Magnetic moments of Ni4Ta4Ge7 (I4/mmm)

The starting structure is that of Fe4Ta4Si7 (I4/mmm), with Fe replaced by Ni, and Si replaced by Ge.

Method
VASP relaxed the atoms and the lattice in PBE, with PBE PAW potentials (Ni_pv, Ge_d, Ta_pv), a 520 eV cutoff, Gaussian smearing of 0.1 eV and 5×5×5 k-points along the computed cell's own vectors. The spins are collinear and spin–orbit coupling is left out, so no moment has an orbital part. An atom's moment is the part within a sphere round it, so the atoms' moments needn't add up to the cell's.

Computing times, on virtual CPUs of a shared Intel Xeon server
Method | k-points | Work | Runs | Total CPU time
PBE (VASP) | 5×5×5 | 1 cell of 30 atoms, relaxed | 4 | 12 h
A total includes any relaxation, mostly from another method's geometry, and further runs for band edges, spin states, other properties or references, whose cells and meshes can differ.

The PBE formation energy is against the pure elements, each relaxed by the same method, and has no fitted corrections. In a test on known compounds, such values lay typically 0.05 eV per atom from measured enthalpies, and over 0.18 in one case of ten. It doesn't show whether the crystal is stable against other compounds.

Structure
The crystal is tetragonal, I4/mmm (No. 139), with a = 13.044 Å, c = 5.127 Å. These and the sites are of the conventional cell, and the computed one has 30 atoms.

Element | Site | Position | Spin moment in PBE (μB)
Ni | 16k | 0.1500, 0.3500, 1/4 | 0.00
Ge | 8h | 0.2954, 0.2954, 0 | 0.00
Ge | 8i | 0, 0.2852, 0 | 0.00
Ge | 8j | 0.0966, 1/2, 0 | 0.00
Ge | 4e | 0, 0, 0.2490 | 0.00
Ta | 8h | 0.1327, 0.1327, 0 | 0.00
Ta | 8j | 0, 0.1875, 1/2 | 0.00

Results
Net spin moment of the 30-atom cell: PBE gives 0.00 μB
Formation energy: PBE gives −0.259 eV/atom
Volume: PBE gives 14.54 Å³ per atom

In PBE the state given has no atom with a moment of 0.1 μB or more, and no gap or one of under 0.1 eV. Its spins started with sizes of 1.5 μB on Ni. The crystal was first relaxed from a start with parallel spins, and two other patterns of signs were then tried at that geometry. Both ended with much the same moments as the first. An order that wasn't tried may lie lower. The relaxation kept the symmetry of the atoms and their starting spins. Any distortions of under 0.02 Å were then averaged out.